Computed properties of HfZrIr2Sn2 (Pmn21)

This crystal was built from HfIrSn (P-62m) by relaxing it anew from a structure of space group Pnma, then replacing 50% of the Hf by Zr in an ordered pattern.

Method
Structure relaxed by r2SCAN in the program VASP. Relaxed separately: PBEsol (VASP).

Computing times, on virtual CPUs of a shared AMD EPYC server
Method | k-points | One run
r2SCAN (VASP) | 5×7×4 | not given
r2SCAN (GPAW) | 5×7×4 | 25 min on 8 CPUs
PBEsol (VASP) | 5×7×4 | not given
MS-PBEl (VASP) | 5×7×4 | not given
SCAN (VASP) | 5×7×4 | not given
One run is the wall time to compute the 12-atom cell from scratch, at fixed geometry with those k-points, plus any analysis of its bands, orbitals and charges, which differs between methods.

The density of states is a broadened average over interpolated bands, and can be 20% or more from the value at the Fermi level itself.

Structure
The crystal is orthorhombic (Pmn21). Its primitive cell in fractional coordinates:
a, b, c = 6.952, 4.269, 7.879 Å; α, β, γ = 90°, 90°, 90°
Sn 0.7419 0.25 0.4053
Sn 0.2617 0.75 0.5939
Sn 0.7581 0.75 0.9053
Sn 0.2383 0.25 0.0939
Zr 0.5185 0.25 0.7233
Zr 0.9815 0.75 0.2233
Hf 0.4821 0.75 0.2723
Hf 0.0179 0.25 0.7723
Ir 0.6233 0.25 0.0817
Ir 0.3728 0.75 0.9235
Ir 0.8767 0.75 0.5817
Ir 0.1272 0.25 0.4235

Properties
Property | Method and value
Formation energy (eV/atom) | r2SCAN gives −0.634, PBEsol gives −0.602
Volume per atom (Å³) | r2SCAN gives 19.49, PBEsol gives 19.03
Density of states within 0.4 eV of E_F (states/eV per atom) | r2SCAN gives 0.46, PBEsol gives 0.49

It has no band gap in r2SCAN. The machine-learned potential SevenNet-l3i5 has no result, as it relaxes the crystal to another structure.